Relaxed structures: RuAs2

Biaxial strain was applied to RuAs2 in the (001) plane. Positive strain is tensile. The atoms and the rest of the lattice relaxed, so that the only stress is the imposed one.

RuAs2 (Pnnm), relaxed in PBEsol (VASP):
{"group": "Pnnm", "cell": {"a": 5.432, "b": 6.171, "c": 2.966}, "sites": [["As", "4g", 0.1708, 0.3647, 0], ["Ru", "2a", 0, 0, 0]]}

RuAs2 (Pnnm), -1% biaxial strain in the (001) plane, relaxed in PBEsol (VASP):
{"group": "Pnnm", "cell": {"a": 5.378, "b": 6.109, "c": 2.984}, "sites": [["As", "4g", 0.171, 0.365, 0], ["Ru", "2a", 0, 0, 0]]}

RuAs2 (Pnnm), +1% biaxial strain in the (001) plane, relaxed in PBEsol (VASP):
{"group": "Pnnm", "cell": {"a": 5.486, "b": 6.233, "c": 2.951}, "sites": [["As", "4g", 0.1708, 0.3645, 0], ["Ru", "2a", 0, 0, 0]]}

RuAs2 (Pnnm), +2% biaxial strain in the (001) plane, relaxed in PBEsol (VASP):
{"group": "Pnnm", "cell": {"a": 5.541, "b": 6.295, "c": 2.937}, "sites": [["As", "4g", 0.171, 0.3643, 0], ["Ru", "2a", 0, 0, 0]]}

RuAs2 (Pnnm), +2% biaxial strain in the (001) plane, other dimensions held, relaxed in PBEsol (VASP):
{"group": "Pnnm", "cell": {"a": 5.541, "b": 6.295, "c": 2.966}, "sites": [["As", "4g", 0.1717, 0.3645, 0], ["Ru", "2a", 0, 0, 0]]}
